Relaxed structures from a DFT study of interstitial B in WS2 (P63/mmc)

They can include metastable forms and reference structures, such as a clean host or a free molecule. Learned potentials proposed many of the starting structures, and made any amorphous part.

A periodic cell (BS36W18, charge +3), relaxed in r2SCAN+rVV10:
55
Lattice="9.5115 0 0 4.7557 8.2372 0 0 0 12.4942" pbc="T T T"
B 12.712 7.344 0.602
S 1.637 0.949 1.431
S 7.952 0.948 1.352
S 4.766 0.952 1.428
S 3.203 3.659 1.428
S 6.365 3.68 1.44
S 4.789 6.419 1.358
S 11.131 6.43 1.367
S 9.548 3.68 1.451
S 7.956 6.436 1.454
W 3.196 1.848 3.006
W 6.346 1.83 2.992
W 9.557 1.827 2.989
W 4.755 4.583 2.994
W 7.95 4.592 3.002
W 11.154 4.587 2.992
W 12.711 7.343 3.034
W 6.358 7.367 2.989
W 9.548 7.369 2.991
S 1.608 0.933 4.577
S 4.792 0.935 4.58
S 7.957 0.939 4.557
S 3.201 3.686 4.582
S 6.359 3.674 4.559
S 9.555 3.675 4.553
S 4.787 6.427 4.558
S 7.957 6.444 4.552
S 11.129 6.429 4.559
S 3.198 1.842 7.892
S 6.382 1.837 7.906
S 9.52 1.833 7.905
S 4.785 4.603 7.907
S 7.95 4.585 7.891
S 11.123 4.605 7.909
S 6.35 7.322 7.906
S 9.554 7.323 7.909
S 12.708 7.332 7.978
W 1.613 0.929 9.453
W 4.791 0.93 9.458
W 7.954 0.952 9.505
W 3.202 3.68 9.458
W 6.373 3.677 9.46
W 9.541 3.676 9.459
W 4.803 6.409 9.507
W 7.956 6.421 9.459
W 11.112 6.413 9.508
S 3.196 1.84 11.007
S 6.345 1.859 11.034
S 9.559 1.858 11.026
S 4.786 4.558 11.034
S 7.953 4.586 11.018
S 11.118 4.559 11.028
S 6.392 7.343 11.025
S 9.512 7.342 11.027
S 12.713 7.338 11.115

A periodic cell (BS36W18, charge +1), relaxed in r2SCAN+rVV10:
55
Lattice="9.5115 0 0 4.7557 8.2372 0 0 0 12.4942" pbc="T T T"
S 1.574 0.923 1.517
S 4.745 0.92 1.516
S 7.917 0.919 1.515
S 3.167 3.668 1.516
S 6.332 3.668 1.514
S 9.505 3.669 1.516
S 4.749 6.409 1.517
S 7.917 6.416 1.516
S 11.089 6.414 1.509
W 3.156 1.833 3.075
W 6.323 1.834 3.07
W 9.498 1.833 3.073
W 4.746 4.577 3.078
W 7.909 4.582 3.071
W 11.093 4.584 3.068
W 6.327 7.325 3.076
W 9.5 7.323 3.074
W 12.67 7.314 3.07
S 1.575 0.923 4.636
S 4.745 0.921 4.633
S 7.906 0.905 4.612
S 3.164 3.667 4.636
S 6.335 3.666 4.635
S 9.511 3.687 4.61
S 4.749 6.411 4.638
S 7.917 6.416 4.634
S 11.089 6.412 4.634
S 8.848 2.229 7.148
S 6.175 1.858 7.818
S 4.705 4.595 7.812
S 11.082 4.582 7.783
S 7.81 4.701 7.812
S 9.465 7.343 7.84
S 12.66 7.328 7.785
S 3.14 1.815 7.882
S 6.332 7.342 7.868
B 9.988 1.538 8.129
W 7.894 0.98 9.271
W 9.444 3.666 9.27
W 4.732 0.927 9.431
W 3.146 3.678 9.385
W 6.288 3.69 9.376
W 4.73 6.42 9.381
W 7.902 6.425 9.426
W 11.076 6.417 9.35
W 1.683 0.849 9.553
S 6.367 1.848 10.924
S 9.454 1.858 10.896
S 7.919 4.546 10.92
S 4.714 4.596 10.946
S 11.019 4.564 10.88
S 12.649 7.383 10.877
S 3.219 1.902 11.035
S 6.294 7.225 11.036
S 9.527 7.303 10.966

A periodic cell (BS36W18, charge -1), relaxed in r2SCAN+rVV10:
55
Lattice="9.5115 0 0 4.7557 8.2372 0 0 0 12.4942" pbc="T T T"
S 1.587 0.912 1.488
S 4.754 0.909 1.498
S 7.925 0.91 1.488
S 3.188 3.647 1.479
S 6.327 3.645 1.48
S 9.512 3.665 1.456
S 4.756 6.396 1.495
S 7.922 6.421 1.474
S 11.1 6.42 1.473
W 9.507 1.833 3.035
W 7.909 4.585 3.007
W 11.109 4.583 3.006
W 6.336 7.315 3.046
W 9.507 7.311 3.048
W 12.68 7.312 3.046
W 3.164 1.822 3.054
W 6.339 1.819 3.053
W 4.754 4.562 3.051
S 9.512 3.723 4.506
S 1.577 0.912 4.604
S 4.755 0.906 4.617
S 7.932 0.909 4.602
S 3.161 3.66 4.607
S 6.355 3.657 4.607
S 4.757 6.398 4.614
S 7.921 6.398 4.602
S 11.1 6.396 4.603
S 9.516 2.476 6.899
S 3.127 1.796 7.931
S 6.375 1.79 7.931
S 4.757 4.573 7.901
S 7.876 4.617 7.883
S 11.144 4.625 7.888
S 6.325 7.347 7.937
S 9.508 7.32 7.918
S 12.696 7.35 7.933
B 9.515 1.502 8.306
W 9.517 3.61 9.346
W 3.178 3.648 9.448
W 4.753 0.915 9.486
W 6.343 3.639 9.45
W 4.758 6.396 9.488
W 7.915 6.402 9.475
W 11.113 6.409 9.475
W 1.616 0.865 9.572
W 7.902 0.873 9.572
S 7.962 4.529 10.968
S 11.063 4.533 10.97
S 4.758 4.55 11.012
S 9.508 7.303 11.027
S 6.303 1.849 11.063
S 9.514 1.846 11.053
S 3.2 1.857 11.061
S 6.343 7.247 11.077
S 12.681 7.257 11.08

A periodic cell (BS36W18, charge -1, atomic moments summing to 1.6 μB), relaxed in r2SCAN+rVV10:
55
Lattice="9.5115 0 0 4.7557 8.2372 0 0 0 12.4942" pbc="T T T"
S 1.592 0.906 1.457
S 4.757 0.901 1.463
S 7.92 0.904 1.461
S 3.179 3.659 1.466
S 6.333 3.657 1.466
S 9.512 3.661 1.456
S 4.754 6.392 1.466
S 7.931 6.403 1.461
S 11.092 6.404 1.464
W 3.177 1.823 3.014
W 6.33 1.822 3.017
W 9.508 1.82 3.01
W 4.753 4.566 3.035
W 7.917 4.574 3.012
W 11.099 4.573 3.014
W 6.341 7.301 3.014
W 9.507 7.311 3.032
W 12.676 7.302 3.018
S 1.61 0.892 4.54
S 9.51 3.687 4.54
S 4.756 0.91 4.59
S 7.907 0.896 4.55
S 3.168 3.652 4.592
S 6.346 3.652 4.592
S 4.757 6.403 4.592
S 7.923 6.397 4.589
S 11.099 6.398 4.591
S 9.549 1.856 6.636
S 3.136 1.822 7.945
S 6.372 1.821 7.947
S 4.754 4.581 7.922
S 7.948 4.56 7.945
S 11.069 4.559 7.944
S 9.508 7.325 7.928
S 6.333 7.357 7.947
S 12.687 7.361 7.947
B 9.499 1.817 8.321
W 4.758 0.924 9.492
W 3.17 3.667 9.484
W 6.345 3.666 9.486
W 4.758 6.418 9.487
W 7.926 6.412 9.494
W 11.101 6.414 9.492
W 1.591 0.917 9.559
W 7.926 0.92 9.562
W 9.511 3.673 9.555
S 4.755 4.58 11.034
S 9.511 7.326 11.039
S 3.191 1.85 11.066
S 6.315 1.848 11.068
S 9.511 1.835 11.121
S 7.901 4.59 11.065
S 11.118 4.589 11.063
S 6.338 7.297 11.068
S 12.68 7.297 11.069

A periodic cell (BS36W18, charge -3), relaxed in r2SCAN+rVV10:
55
Lattice="9.5115 0 0 4.7557 8.2372 0 0 0 12.4942" pbc="T T T"
S 1.594 0.906 1.448
S 7.92 0.904 1.449
S 9.514 3.661 1.447
S 4.755 0.902 1.456
S 3.169 3.659 1.466
S 6.341 3.657 1.469
S 4.755 6.398 1.47
S 7.929 6.399 1.458
S 11.091 6.401 1.459
W 3.171 1.818 3.01
W 6.337 1.811 3.013
W 9.509 1.82 3.008
W 4.75 4.562 3.025
W 7.936 4.574 3.012
W 11.084 4.571 3.014
W 6.349 7.312 3.011
W 9.505 7.31 3.026
W 12.67 7.313 3.015
S 1.605 0.897 4.549
S 4.755 0.905 4.593
S 7.916 0.902 4.556
S 3.161 3.65 4.59
S 6.352 3.646 4.586
S 9.512 3.67 4.561
S 4.754 6.407 4.585
S 7.923 6.396 4.591
S 11.093 6.402 4.595
S 9.527 1.837 6.586
S 3.119 1.82 7.946
S 6.389 1.817 7.943
S 7.961 4.545 7.95
S 11.059 4.544 7.949
S 4.757 4.582 7.921
S 9.505 7.322 7.935
S 6.327 7.376 7.949
S 12.693 7.375 7.943
B 9.508 1.84 8.333
W 4.758 0.93 9.492
W 3.178 3.668 9.484
W 6.345 3.663 9.487
W 4.756 6.419 9.488
W 7.915 6.407 9.496
W 11.11 6.41 9.492
W 1.583 0.926 9.572
W 7.938 0.926 9.566
W 9.51 3.669 9.573
S 4.756 4.58 11.036
S 9.51 7.322 11.032
S 6.31 1.85 11.07
S 9.509 1.838 11.137
S 3.203 1.856 11.069
S 7.888 4.592 11.068
S 11.134 4.593 11.068
S 6.335 7.293 11.069
S 12.683 7.293 11.07

A periodic cell (BS36W18, charge -2, atomic moments summing to 0.8 μB), relaxed in r2SCAN+rVV10:
55
Lattice="9.5115 0 0 4.7557 8.2372 0 0 0 12.4942" pbc="T T T"
S 9.513 3.665 1.448
S 1.594 0.909 1.456
S 4.753 0.905 1.469
S 7.92 0.906 1.454
S 3.18 3.654 1.466
S 6.335 3.651 1.466
S 4.756 6.392 1.468
S 7.93 6.408 1.456
S 11.091 6.407 1.456
W 3.168 1.822 3.024
W 6.336 1.816 3.022
W 9.507 1.822 3.007
W 4.754 4.561 3.032
W 7.919 4.58 3.004
W 11.1 4.577 3.005
W 6.345 7.308 3.013
W 9.506 7.31 3.031
W 12.672 7.308 3.013
S 9.511 3.695 4.529
S 1.591 0.894 4.555
S 4.755 0.908 4.596
S 7.92 0.895 4.555
S 3.163 3.656 4.594
S 6.354 3.651 4.591
S 4.756 6.403 4.587
S 7.922 6.398 4.588
S 11.099 6.399 4.589
S 9.523 2.014 6.628
S 3.124 1.817 7.945
S 6.383 1.812 7.944
S 4.756 4.576 7.924
S 7.946 4.554 7.942
S 11.075 4.558 7.941
S 9.506 7.318 7.933
S 12.69 7.37 7.948
S 6.331 7.368 7.955
B 9.508 1.75 8.325
W 4.756 0.924 9.493
W 9.518 3.648 9.536
W 3.173 3.66 9.484
W 6.346 3.653 9.486
W 4.756 6.413 9.49
W 7.92 6.404 9.496
W 11.106 6.408 9.493
W 1.599 0.922 9.575
W 7.921 0.921 9.575
S 4.756 4.574 11.032
S 9.51 7.318 11.035
S 6.305 1.849 11.076
S 9.512 1.833 11.127
S 3.203 1.855 11.075
S 7.91 4.576 11.056
S 11.113 4.581 11.057
S 6.336 7.283 11.07
S 12.683 7.285 11.073

A periodic cell (BS36W18, atomic moments summing to 0.8 μB), relaxed in r2SCAN+rVV10:
55
Lattice="9.5115 0 0 4.7557 8.2372 0 0 0 12.4942" pbc="T T T"
S 1.587 0.911 1.491
S 4.755 0.907 1.499
S 7.925 0.908 1.491
S 3.188 3.645 1.479
S 6.324 3.644 1.479
S 9.511 3.665 1.456
S 4.756 6.397 1.497
S 7.921 6.423 1.476
S 11.103 6.421 1.477
W 9.506 1.832 3.034
W 7.904 4.586 3.005
W 11.111 4.583 3.006
W 9.508 7.31 3.05
W 3.166 1.821 3.053
W 6.337 1.819 3.053
W 4.753 4.562 3.052
W 6.334 7.315 3.051
W 12.682 7.312 3.051
S 9.509 3.727 4.495
S 1.579 0.916 4.606
S 4.756 0.905 4.616
S 7.932 0.913 4.606
S 3.163 3.659 4.605
S 6.352 3.658 4.605
S 4.757 6.396 4.617
S 7.921 6.397 4.602
S 11.102 6.394 4.603
S 9.522 2.514 6.944
S 3.139 1.793 7.932
S 6.365 1.792 7.932
S 4.754 4.574 7.901
S 7.863 4.621 7.882
S 11.152 4.617 7.889
S 6.324 7.337 7.928
S 9.511 7.326 7.907
S 12.699 7.339 7.935
B 9.519 1.501 8.278
W 9.513 3.616 9.353
W 4.756 0.91 9.486
W 3.177 3.645 9.451
W 6.339 3.644 9.451
W 4.762 6.393 9.491
W 7.926 6.407 9.47
W 11.102 6.41 9.469
W 1.61 0.856 9.563
W 7.911 0.865 9.563
S 4.756 4.547 11.019
S 7.959 4.533 10.968
S 11.06 4.533 10.969
S 9.51 7.303 11.031
S 3.192 1.845 11.059
S 6.314 1.843 11.059
S 9.514 1.843 11.05
S 6.349 7.254 11.079
S 12.674 7.261 11.076

A periodic cell (BS36W18, charge +2, atomic moments summing to 0.8 μB), relaxed in r2SCAN+rVV10:
55
Lattice="9.5115 0 0 4.7557 8.2372 0 0 0 12.4942" pbc="T T T"
B 3.174 1.835 0.913
S 1.592 0.92 1.46
S 4.756 0.913 1.454
S 7.928 0.928 1.539
S 3.168 3.668 1.452
S 6.363 3.675 1.514
S 9.494 3.673 1.512
S 4.767 6.405 1.537
S 7.927 6.388 1.51
S 11.087 6.404 1.529
W 6.327 1.855 3.082
W 9.518 1.857 3.086
W 11.07 4.55 3.087
W 4.771 4.551 3.081
W 7.924 4.574 3.088
W 6.369 7.311 3.087
W 9.475 7.31 3.088
W 12.675 7.316 3.079
W 3.172 1.835 3.183
S 7.927 0.924 4.634
S 4.765 6.403 4.635
S 11.084 6.4 4.638
S 1.571 0.907 4.671
S 4.777 0.905 4.671
S 3.173 3.689 4.671
S 6.34 3.661 4.658
S 9.513 3.662 4.663
S 7.928 6.407 4.665
S 3.168 1.827 7.847
S 6.337 1.825 7.838
S 9.512 1.826 7.839
S 4.751 4.573 7.837
S 7.925 4.574 7.835
S 11.097 4.575 7.838
S 6.339 7.322 7.838
S 9.511 7.321 7.838
S 12.679 7.318 7.835
W 1.584 0.915 9.401
W 4.765 0.913 9.401
W 7.931 0.916 9.395
W 3.174 3.672 9.399
W 6.345 3.664 9.393
W 9.517 3.664 9.394
W 4.759 6.41 9.395
W 7.931 6.411 9.394
W 11.102 6.411 9.397
S 3.171 1.831 10.941
S 7.925 4.573 10.947
S 6.347 1.831 10.952
S 9.502 1.831 10.953
S 4.76 4.578 10.953
S 11.088 4.578 10.956
S 6.338 7.311 10.953
S 9.51 7.311 10.956
S 12.68 7.319 10.954

A periodic cell (BS36W18, charge +2, atomic moments summing to 0.7 μB), relaxed in r2SCAN+rVV10:
55
Lattice="9.5115 0 0 4.7557 8.2372 0 0 0 12.4942" pbc="T T T"
B 5.862 7.607 0.425
S 1.532 0.954 1.327
S 4.701 6.444 1.335
S 4.775 0.916 1.462
S 7.897 0.944 1.451
S 3.183 3.664 1.465
S 6.36 3.66 1.458
S 9.517 3.674 1.466
S 8.008 6.365 1.458
S 11.094 6.41 1.477
W 3.19 1.816 3.005
W 6.337 1.837 3.031
W 9.487 1.823 3.001
W 4.783 4.572 3.009
W 7.931 4.565 3.033
W 11.108 4.567 3.027
W 6.358 7.31 2.962
W 9.519 7.331 3.033
W 12.682 7.356 3.006
S 1.59 0.894 4.528
S 4.785 6.428 4.535
S 4.75 0.927 4.6
S 7.935 0.922 4.593
S 3.201 3.653 4.576
S 6.338 3.672 4.6
S 9.524 3.651 4.588
S 7.917 6.419 4.575
S 11.118 6.413 4.586
S 3.16 1.797 7.831
S 6.343 1.807 7.818
S 9.527 1.804 7.828
S 11.1 4.549 7.815
S 4.761 4.569 7.835
S 7.931 4.574 7.836
S 9.491 7.284 7.835
S 12.698 7.287 7.831
S 6.343 7.298 7.91
W 1.584 0.921 9.43
W 4.761 0.891 9.381
W 7.935 0.895 9.379
W 3.179 3.64 9.383
W 6.351 3.645 9.386
W 9.519 3.645 9.382
W 4.743 6.383 9.434
W 7.944 6.378 9.441
W 11.1 6.385 9.384
S 3.195 1.822 10.948
S 6.345 1.804 10.933
S 11.101 4.549 10.941
S 12.652 7.308 10.947
S 9.487 1.832 10.953
S 4.756 4.527 10.952
S 7.933 4.527 10.962
S 9.537 7.306 10.955
S 6.304 7.338 11.07

A periodic cell (BS36W18, charge +1), relaxed in r2SCAN+rVV10:
55
Lattice="9.5115 0 0 4.7557 8.2372 0 0 0 12.4942" pbc="T T T"
S 7.236 6.071 0.87
S 1.579 0.898 1.56
S 7.888 0.871 1.608
S 6.252 3.528 1.592
S 3.132 3.617 1.599
S 9.507 3.636 1.562
S 4.603 6.358 1.601
S 11.075 6.388 1.649
S 4.758 0.863 1.657
B 8.475 6.544 1.863
W 6.323 7.241 3.042
W 9.488 1.791 3.124
W 7.871 4.554 3.052
W 3.151 1.789 3.161
W 6.324 1.791 3.201
W 4.713 4.523 3.157
W 11.077 4.539 3.17
W 12.653 7.292 3.202
W 9.594 7.335 3.322
S 1.56 0.83 4.652
S 7.951 0.908 4.741
S 3.143 3.614 4.719
S 9.445 3.639 4.662
S 6.348 3.673 4.702
S 4.792 6.378 4.691
S 7.872 6.355 4.68
S 4.729 0.97 4.805
S 11.152 6.317 4.812
S 3.166 1.832 7.79
S 6.333 1.826 7.792
S 9.504 1.829 7.784
S 4.747 4.573 7.789
S 7.92 4.573 7.789
S 11.093 4.575 7.792
S 6.333 7.322 7.792
S 9.503 7.318 7.793
S 12.673 7.321 7.793
W 1.582 0.93 9.343
W 6.334 3.66 9.346
W 9.516 3.657 9.343
W 4.747 6.406 9.347
W 7.924 6.408 9.347
W 4.752 0.917 9.351
W 7.925 0.918 9.351
W 3.169 3.663 9.353
W 11.093 6.408 9.351
S 3.164 1.83 10.911
S 6.332 1.827 10.909
S 9.506 1.83 10.909
S 4.749 4.573 10.91
S 7.927 4.554 10.886
S 11.091 4.572 10.91
S 6.323 7.338 10.884
S 9.504 7.318 10.911
S 12.672 7.319 10.91

A periodic cell (BS36W18, charge +1), relaxed in r2SCAN+rVV10:
55
Lattice="9.5115 0 0 4.7557 8.2372 0 0 0 12.4942" pbc="T T T"
B 3.176 1.83 1.144
S 1.575 0.91 1.466
S 4.77 0.907 1.475
S 3.172 3.675 1.476
S 7.927 0.931 1.584
S 6.363 3.672 1.56
S 9.495 3.668 1.555
S 4.769 6.404 1.583
S 7.924 6.392 1.554
S 11.087 6.403 1.577
W 6.326 1.855 3.136
W 9.517 1.858 3.137
W 11.071 4.546 3.137
W 4.773 4.55 3.134
W 7.927 4.578 3.133
W 6.37 7.311 3.139
W 9.473 7.314 3.139
W 12.676 7.317 3.119
W 3.174 1.84 3.283
S 1.556 0.899 4.734
S 4.789 0.896 4.74
S 7.928 0.918 4.681
S 3.172 3.711 4.739
S 6.346 3.664 4.701
S 9.51 3.663 4.704
S 4.763 6.406 4.68
S 7.927 6.405 4.707
S 11.084 6.4 4.679
S 3.169 1.829 7.766
S 6.348 1.831 7.785
S 9.503 1.83 7.784
S 4.76 4.578 7.785
S 7.924 4.574 7.789
S 11.089 4.578 7.784
S 6.336 7.312 7.783
S 9.511 7.312 7.783
S 12.68 7.319 7.79
W 1.588 0.918 9.327
W 4.761 0.918 9.328
W 7.932 0.916 9.348
W 3.175 3.666 9.327
W 6.346 3.664 9.347
W 9.516 3.664 9.345
W 4.758 6.411 9.347
W 7.93 6.41 9.344
W 11.101 6.41 9.348
S 3.169 1.829 10.857
S 6.334 1.825 10.9
S 9.515 1.826 10.9
S 4.75 4.571 10.9
S 7.926 4.574 10.902
S 11.099 4.57 10.9
S 6.34 7.324 10.898
S 9.507 7.325 10.898
S 12.679 7.319 10.906

A periodic cell (BS76W38, charge +3), relaxed in r2SCAN+rVV10:
115
Lattice="-11.0967 -8.2372 0 -12.6819 5.4914 0 -6.341 0 -12.4942" pbc="T T T"
B -7.927 -0.913 -11.863
S -9.512 -1.826 -11.107
S -7.924 0.921 -11.105
S -19.02 3.666 -11.107
S -15.803 -7.288 -11.012
S -23.786 -4.562 -10.969
S -20.617 -4.565 -10.982
S -17.42 -4.561 -10.982
S -14.251 -4.556 -10.972
S -25.349 -1.822 -10.97
S -22.194 -1.84 -10.969
S -19.015 -1.844 -10.971
S -15.851 -1.824 -10.967
S -12.697 -1.816 -10.982
S -23.777 0.907 -10.982
S -20.605 0.865 -11.012
S -17.437 0.903 -10.982
S -14.286 0.926 -10.971
S -11.143 0.947 -11.01
S -15.84 3.673 -10.983
W -17.41 -6.425 -9.46
W -11.089 -0.878 -9.459
W -22.158 1.826 -9.46
W -19.054 1.826 -9.459
W -9.534 1.81 -9.459
W -17.445 4.616 -9.459
W -14.251 -6.392 -9.417
W -22.197 -3.663 -9.407
W -19.019 -3.677 -9.418
W -15.841 -3.654 -9.41
W -25.365 -3.649 -9.408
W -12.662 -3.644 -9.418
W -23.768 -0.912 -9.408
W -20.604 -0.927 -9.416
W -17.44 -0.918 -9.408
W -14.272 -0.902 -9.409
W -7.925 -0.91 -9.423
W -15.871 1.846 -9.418
W -12.696 1.842 -9.416
S -15.855 -7.318 -7.869
S -20.607 -4.608 -7.867
S -17.428 -4.605 -7.869
S -11.062 -4.554 -7.867
S -12.655 -1.802 -7.868
S -9.503 -1.82 -7.902
S -20.605 0.927 -7.868
S -17.469 0.933 -7.867
S -11.091 0.916 -7.869
S -7.923 0.912 -7.901
S -19.028 3.671 -7.901
S -15.882 3.687 -7.866
S -14.247 -4.561 -7.85
S -25.359 -1.819 -7.842
S -22.186 -1.831 -7.842
S -19.02 -1.845 -7.848
S -15.851 -1.825 -7.842
S -14.284 0.931 -7.849
S -12.688 3.665 -7.842
S -17.42 -6.422 -4.662
S -19.03 -3.671 -4.672
S -15.845 -3.667 -4.673
S -12.683 -3.67 -4.663
S -9.519 -3.671 -4.671
S -20.628 -0.928 -4.661
S -17.441 -0.91 -4.672
S -14.267 -0.897 -4.663
S -11.1 -0.908 -4.672
S -7.918 -0.921 -4.672
S -19.019 1.831 -4.662
S -9.517 1.83 -4.662
S -14.242 -6.43 -4.617
S -11.123 -6.431 -4.616
S -22.224 -3.677 -4.616
S -4.727 -0.931 -4.616
S -15.849 1.86 -4.617
S -12.688 1.86 -4.616
S -14.268 4.573 -4.522
W -20.602 -4.582 -3.091
W -17.435 -4.579 -3.114
W -14.269 -4.572 -3.092
W -11.097 -4.573 -3.091
W -7.929 -4.58 -3.108
W -22.196 -1.835 -3.071
W -19.025 -1.836 -3.113
W -15.855 -1.831 -3.114
W -12.682 -1.83 -3.109
W -9.512 -1.833 -3.116
W -6.348 -1.836 -3.091
W -17.445 0.908 -3.092
W -14.268 0.915 -3.073
W -11.092 0.909 -3.091
W -7.924 0.91 -3.109
W -4.754 0.911 -3.072
W -12.682 -7.302 -3.001
W -15.873 3.647 -3.001
W -12.662 3.647 -3.001
S -15.863 -3.653 -1.55
S -14.3 -6.37 -1.498
S -11.065 -6.371 -1.496
S -22.143 -3.656 -1.497
S -19.009 -3.662 -1.55
S -9.504 -3.652 -1.549
S -6.355 -3.672 -1.538
S -12.683 -3.648 -1.538
S -20.594 -0.912 -1.542
S -17.443 -0.932 -1.55
S -14.271 -0.935 -1.543
S -11.092 -0.93 -1.548
S -7.941 -0.917 -1.548
S -4.807 -0.909 -1.496
S -15.871 1.779 -1.498
S -12.666 1.779 -1.497
S -9.498 1.819 -1.538
S -6.355 1.837 -1.542
S -14.268 4.574 -1.377

A periodic cell (BS76W38, charge +1), relaxed in r2SCAN+rVV10:
115
Lattice="-11.0967 -8.2372 0 -12.6819 5.4914 0 -6.341 0 -12.4942" pbc="T T T"
S -15.848 -7.324 -10.911
S -23.783 -4.575 -10.904
S -20.617 -4.57 -10.919
S -17.435 -4.571 -10.923
S -14.257 -4.58 -10.914
S -25.363 -1.834 -10.903
S -22.197 -1.831 -10.906
S -19.025 -1.823 -10.916
S -15.846 -1.82 -10.917
S -12.685 -1.833 -10.907
S -9.517 -1.842 -10.914
S -23.779 0.91 -10.904
S -20.608 0.912 -10.907
S -17.434 0.917 -10.909
S -14.268 0.918 -10.906
S -11.107 0.914 -10.916
S -7.928 0.909 -10.922
S -19.015 3.652 -10.914
S -15.85 3.66 -10.904
W -17.438 -6.407 -9.363
W -19.028 -3.656 -9.365
W -15.841 -3.654 -9.365
W -17.436 -0.915 -9.352
W -11.097 -0.917 -9.352
W -7.926 -0.931 -9.364
W -9.519 1.831 -9.365
W -14.267 -6.407 -9.347
W -25.365 -3.662 -9.34
W -22.196 -3.661 -9.346
W -12.68 -3.663 -9.346
W -23.78 -0.918 -9.341
W -20.609 -0.916 -9.348
W -14.266 -0.912 -9.347
W -22.194 1.826 -9.346
W -19.021 1.827 -9.347
W -15.852 1.83 -9.343
W -12.685 1.831 -9.346
W -17.438 4.574 -9.348
S -15.858 -7.319 -7.79
S -20.605 -4.578 -7.797
S -17.428 -4.555 -7.826
S -14.268 -4.574 -7.789
S -11.096 -4.577 -7.782
S -25.367 -1.83 -7.78
S -22.192 -1.832 -7.783
S -19.021 -1.832 -7.794
S -15.85 -1.83 -7.792
S -12.679 -1.83 -7.787
S -9.51 -1.833 -7.792
S -20.607 0.913 -7.785
S -17.437 0.912 -7.785
S -14.266 0.916 -7.782
S -11.095 0.915 -7.794
S -7.94 0.897 -7.827
S -19.024 3.659 -7.79
S -15.855 3.662 -7.781
S -12.681 3.66 -7.781
S -18.089 -6.03 -5.327
S -15.856 -3.653 -4.696
S -12.7 -3.659 -4.657
S -9.541 -3.653 -4.662
S -19.143 -3.536 -4.679
S -17.471 -0.888 -4.664
S -14.293 -0.9 -4.663
S -11.137 -0.901 -4.673
S -7.937 -0.923 -4.693
S -9.684 1.865 -4.68
S -14.252 -6.425 -4.603
S -11.124 -6.4 -4.63
S -22.262 -3.63 -4.646
S -20.654 -0.883 -4.649
S -4.738 -0.93 -4.6
S -19.042 1.839 -4.648
S -15.875 1.843 -4.63
S -12.742 1.851 -4.637
S -14.295 4.584 -4.601
B -5.84 1.525 -4.369
W -17.508 -4.571 -3.219
W -7.97 0.969 -3.217
W -14.282 -4.569 -3.094
W -11.115 -4.559 -3.084
W -7.956 -4.555 -3.09
W -20.667 -4.546 -3.11
W -22.218 -1.81 -3.073
W -19.06 -1.787 -3.092
W -15.884 -1.827 -3.12
W -12.707 -1.822 -3.105
W -9.537 -1.809 -3.123
W -6.358 -1.827 -3.087
W -17.461 0.92 -3.081
W -14.3 0.911 -3.076
W -11.157 0.92 -3.091
W -12.711 3.671 -3.058
W -12.677 -7.308 -3.035
W -15.864 3.643 -3.033
W -4.64 0.843 -2.937
S -19.034 -3.667 -1.581
S -15.933 -3.682 -1.601
S -7.956 -0.841 -1.6
S -9.517 1.836 -1.58
S -6.398 1.86 -1.602
S -11.089 -6.374 -1.498
S -6.376 -3.654 -1.526
S -22.209 -3.648 -1.511
S -12.707 -3.636 -1.535
S -9.533 -3.62 -1.536
S -20.63 -0.89 -1.518
S -17.452 -0.92 -1.532
S -14.302 -0.937 -1.538
S -11.115 -0.914 -1.543
S -15.874 1.799 -1.497
S -12.713 1.825 -1.508
S -14.274 4.577 -1.478
S -14.211 -6.332 -1.442
S -4.794 -1.006 -1.439
